Relaxed structures: KAgAsCl6

In KAgAsCl6, every K atom was replaced by Li, Na, Rb or Cs. Each began in the structure of KAgAsCl6, and the atoms and the lattice relaxed within its symmetry.

KAgAsCl6 (C2), relaxed in TM (VASP):
{"group": "C2", "cell": {"a": 7.026, "b": 11.157, "c": 6.441, "beta": 95.65}, "sites": [["Ag", "2b", 0, 0.3268, 0.5], ["As", "2b", 0, 0.6695, 0.5], ["Cl", "4c", 0.1128, 0.4806, 0.7537], ["Cl", "4c", 0.1516, 0.8037, 0.7341], ["Cl", "4c", 0.2021, 0.171, 0.6903], ["K", "2a", 0, 0.0136, 0]]}

KAgAsCl6 (C2), relaxed in optB88-vdW (CP2K):
{"group": "C2", "cell": {"a": 7.094, "b": 11.326, "c": 6.378, "beta": 95.67}, "sites": [["Ag", "2b", 0, 0.3265, 0.5], ["As", "2b", 0, 0.6693, 0.5], ["Cl", "4c", 0.1084, 0.4839, 0.7581], ["Cl", "4c", 0.1607, 0.803, 0.7412], ["Cl", "4c", 0.2023, 0.1716, 0.7009], ["K", "2a", 0, 0.0077, 0]]}

LiAgAsCl6 (C2), relaxed in PBEsol (our DFT code) (doubtful: two programs disagree under PBEsol):
{"group": "C2", "cell": {"a": 6.872, "b": 11.265, "c": 6.454, "beta": 116.15}, "sites": [["Ag", "2b", 0, 0.349, 0.5], ["As", "2b", 0, 0.6916, 0.5], ["Cl", "4c", 0.2239, 0.8253, 0.7585], ["Cl", "4c", 0.2311, 0.6945, 0.2843], ["Cl", "4c", 0.2431, 0.4957, 0.7586], ["Li", "2a", 0, 0.8486, 0]]}

LiAgAsCl6 (C2), relaxed in r2SCAN+SOC (our DFT code):
{"group": "C2", "cell": {"a": 6.971, "b": 11.473, "c": 6.548, "beta": 116.58}, "sites": [["Ag", "2b", 0, 0.3491, 0.5], ["As", "2b", 0, 0.6961, 0.5], ["Cl", "4c", 0.2216, 0.8252, 0.7542], ["Cl", "4c", 0.2283, 0.6951, 0.2858], ["Cl", "4c", 0.2459, 0.4924, 0.7611], ["Li", "2a", 0, 0.8497, 0]]}

LiAgAsCl6 (C2), relaxed in HSE06 (our DFT code):
{"group": "C2", "cell": {"a": 7.264, "b": 11.915, "c": 6.694, "beta": 119.38}, "sites": [["Ag", "2b", 0, 0.3495, 0.5], ["As", "2b", 0, 0.7006, 0.5], ["Cl", "4c", 0.2176, 0.8219, 0.7574], ["Cl", "4c", 0.221, 0.702, 0.3021], ["Cl", "4c", 0.2494, 0.986, 0.2422], ["Li", "2a", 0, 0.8504, 0]]}

LiAgAsCl6 (C2), relaxed in optB88-vdW (CP2K):
{"group": "C2", "cell": {"a": 6.811, "b": 11.06, "c": 6.471, "beta": 115.03}, "sites": [["Ag", "2b", 0, 0.3474, 0.5], ["As", "2b", 0, 0.6922, 0.5], ["Cl", "4c", 0.2272, 0.8331, 0.7583], ["Cl", "4c", 0.2323, 0.6846, 0.2709], ["Cl", "4c", 0.2483, 0.5006, 0.7652], ["Li", "2a", 0, 0.8442, 0]]}

NaAgAsCl6 (C2), unstable to distortion according to a learned potential, relaxed in PBEsol (our DFT code) (doubtful: two programs disagree under PBEsol):
{"group": "C2", "cell": {"a": 6.864, "b": 10.984, "c": 6.051, "beta": 95.87}, "sites": [["Ag", "2b", 0, 0.3269, 0.5], ["As", "2b", 0, 0.6702, 0.5], ["Cl", "4c", 0.1369, 0.4845, 0.7561], ["Cl", "4c", 0.1571, 0.8098, 0.746], ["Cl", "4c", 0.1971, 0.169, 0.7081], ["Na", "2a", 0, 0.9967, 0]]}

NaAgAsCl6 (C2), unstable to distortion according to a learned potential, relaxed in r2SCAN+SOC (our DFT code):
{"group": "C2", "cell": {"a": 6.911, "b": 11.139, "c": 6.045, "beta": 95.5}, "sites": [["Ag", "2b", 0, 0.3276, 0.5], ["As", "2b", 0, 0.673, 0.5], ["Cl", "4c", 0.1429, 0.4821, 0.7584], ["Cl", "4c", 0.1505, 0.8092, 0.7444], ["Cl", "4c", 0.1954, 0.1685, 0.7102], ["Na", "2a", 0, 0.0003, 0]]}

NaAgAsCl6 (C2), unstable to distortion according to a learned potential, relaxed in optB88-vdW (CP2K):
{"group": "C2", "cell": {"a": 6.947, "b": 11.102, "c": 5.945, "beta": 95.1}, "sites": [["Ag", "2b", 0, 0.3249, 0.5], ["As", "2b", 0, 0.67, 0.5], ["Cl", "4c", 0.1382, 0.485, 0.7657], ["Cl", "4c", 0.1587, 0.8109, 0.7514], ["Cl", "4c", 0.1954, 0.1645, 0.7218], ["Na", "2a", 0, 0.0048, 0]]}

RbAgAsCl6 (C2), relaxed in PBEsol (our DFT code) (doubtful: two programs disagree under PBEsol):
{"group": "C2", "cell": {"a": 6.971, "b": 11.24, "c": 7.016, "beta": 94.29}, "sites": [["Ag", "2b", 0, 0.3278, 0.5], ["As", "2b", 0, 0.6676, 0.5], ["Cl", "4c", 0.1076, 0.4822, 0.7265], ["Cl", "4c", 0.1486, 0.8007, 0.7173], ["Cl", "4c", 0.1956, 0.1742, 0.6728], ["Rb", "2a", 0, 0.0107, 0]]}

RbAgAsCl6 (C2), relaxed in r2SCAN+SOC (our DFT code):
{"group": "C2", "cell": {"a": 7.063, "b": 11.436, "c": 6.994, "beta": 94.46}, "sites": [["Ag", "2b", 0, 0.3285, 0.5], ["As", "2b", 0, 0.6706, 0.5], ["Cl", "4c", 0.1084, 0.4786, 0.733], ["Cl", "4c", 0.1418, 0.8003, 0.7163], ["Cl", "4c", 0.197, 0.1741, 0.6721], ["Rb", "2a", 0, 0.0153, 0]]}

RbAgAsCl6 (C2), relaxed in HSE06 (our DFT code):
{"group": "C2", "cell": {"a": 7.257, "b": 11.585, "c": 6.976, "beta": 95.63}, "sites": [["Ag", "2b", 0, 0.329, 0.5], ["As", "2b", 0, 0.6716, 0.5], ["Cl", "4c", 0.1106, 0.4757, 0.7343], ["Cl", "4c", 0.1322, 0.7978, 0.7188], ["Cl", "4c", 0.2032, 0.1758, 0.6587], ["Rb", "2a", 0, 0.0212, 0]]}

RbAgAsCl6 (C2), relaxed in optB88-vdW (CP2K):
{"group": "C2", "cell": {"a": 7.136, "b": 11.452, "c": 6.645, "beta": 95.8}, "sites": [["Ag", "2b", 0, 0.3278, 0.5], ["As", "2b", 0, 0.6685, 0.5], ["Cl", "4c", 0.0925, 0.4827, 0.7539], ["Cl", "4c", 0.1592, 0.7987, 0.7345], ["Cl", "4c", 0.2035, 0.1747, 0.6896], ["Rb", "2a", 0, 0.012, 0]]}

CsAgAsCl6 (C2), relaxed in r2SCAN+SOC (our DFT code):
{"group": "C2", "cell": {"a": 7.075, "b": 11.448, "c": 7.542, "beta": 93.99}, "sites": [["Ag", "2b", 0, 0.3281, 0.5], ["As", "2b", 0, 0.6703, 0.5], ["Cl", "4c", 0.1053, 0.4774, 0.7172], ["Cl", "4c", 0.1377, 0.8, 0.7007], ["Cl", "4c", 0.1957, 0.1734, 0.6576], ["Cs", "2a", 0, 0.0203, 0]]}

CsAgAsCl6 (C2), relaxed in TM (VASP):
{"group": "C2", "cell": {"a": 6.932, "b": 11.183, "c": 7.599, "beta": 93.41}, "sites": [["Ag", "2b", 0, 0.3278, 0.5], ["As", "2b", 0, 0.668, 0.5], ["Cl", "4c", 0.1075, 0.4799, 0.716], ["Cl", "4c", 0.141, 0.8033, 0.6979], ["Cl", "4c", 0.1923, 0.1698, 0.6602], ["Cs", "2a", 0, 0.0187, 0]]}

CsAgAsCl6 (C2), relaxed in HSE06 (our DFT code):
{"group": "C2", "cell": {"a": 7.37, "b": 11.58, "c": 7.365, "beta": 95.84}, "sites": [["Ag", "2b", 0, 0.3278, 0.5], ["As", "2b", 0, 0.671, 0.5], ["Cl", "4c", 0.1055, 0.4736, 0.725], ["Cl", "4c", 0.1259, 0.797, 0.7094], ["Cl", "4c", 0.2054, 0.1744, 0.6422], ["Cs", "2a", 0, 0.0317, 0]]}

CsAgAsCl6 (C2), relaxed in optB88-vdW (CP2K):
{"group": "C2", "cell": {"a": 7.168, "b": 11.416, "c": 7.243, "beta": 95.45}, "sites": [["Ag", "2b", 0, 0.327, 0.5], ["As", "2b", 0, 0.6678, 0.5], ["Cl", "4c", 0.0869, 0.4813, 0.7356], ["Cl", "4c", 0.1541, 0.7987, 0.7161], ["Cl", "4c", 0.2024, 0.1732, 0.6701], ["Cs", "2a", 0, 0.0192, 0]]}

RbAgAsCl6 (C2), held on the lattice of KAgAsCl6, relaxed in r2SCAN (our DFT code) (doubtful: two programs disagree under PBEsol):
{"group": "C2", "cell": {"a": 7.056, "b": 11.368, "c": 6.593, "beta": 95.04}, "sites": [["Ag", "2b", 0, 0.3287, 0.5], ["As", "2b", 0, 0.6695, 0.5], ["Cl", "4c", 0.0991, 0.4788, 0.7511], ["Cl", "4c", 0.1464, 0.7989, 0.7304], ["Cl", "4c", 0.2006, 0.1751, 0.6814], ["Rb", "2a", 0, 0.0167, 0]]}

RbAgAsCl6 (C2), held on the lattice of KAgAsCl6, relaxed in PBEsol (our DFT code) (doubtful: two programs disagree under PBEsol):
{"group": "C2", "cell": {"a": 6.957, "b": 11.192, "c": 6.644, "beta": 94.79}, "sites": [["Ag", "2b", 0, 0.3282, 0.5], ["As", "2b", 0, 0.6667, 0.5], ["Cl", "4c", 0.0977, 0.482, 0.7442], ["Cl", "4c", 0.153, 0.799, 0.7302], ["Cl", "4c", 0.1984, 0.1754, 0.6821], ["Rb", "2a", 0, 0.0128, 0]]}

RbAgAsCl6 (C2), held on the lattice of KAgAsCl6, relaxed in r2SCAN+SOC (our DFT code):
{"group": "C2", "cell": {"a": 7.052, "b": 11.371, "c": 6.6, "beta": 95.04}, "sites": [["Ag", "2b", 0, 0.3287, 0.5], ["As", "2b", 0, 0.6696, 0.5], ["Cl", "4c", 0.0997, 0.4788, 0.7505], ["Cl", "4c", 0.1465, 0.7989, 0.7302], ["Cl", "4c", 0.2004, 0.1751, 0.6816], ["Rb", "2a", 0, 0.0166, 0]]}

RbAgAsCl6 (C2), held on the lattice of KAgAsCl6, relaxed in HSE06 (our DFT code):
{"group": "C2", "cell": {"a": 7.206, "b": 11.522, "c": 6.661, "beta": 96.0}, "sites": [["Ag", "2b", 0, 0.3288, 0.5], ["As", "2b", 0, 0.6708, 0.5], ["Cl", "4c", 0.1041, 0.4758, 0.7478], ["Cl", "4c", 0.1361, 0.7975, 0.729], ["Cl", "4c", 0.2042, 0.1754, 0.6671], ["Rb", "2a", 0, 0.0233, 0]]}

RbAgAsCl6 (C2), held on the lattice of KAgAsCl6, relaxed in optB88-vdW (CP2K):
{"group": "C2", "cell": {"a": 7.092, "b": 11.329, "c": 6.379, "beta": 95.65}, "sites": [["Ag", "2b", 0, 0.3277, 0.5], ["As", "2b", 0, 0.6678, 0.5], ["Cl", "4c", 0.0902, 0.4834, 0.7639], ["Cl", "4c", 0.1648, 0.7979, 0.7443], ["Cl", "4c", 0.2057, 0.1758, 0.6996], ["Rb", "2a", 0, 0.0107, 0]]}
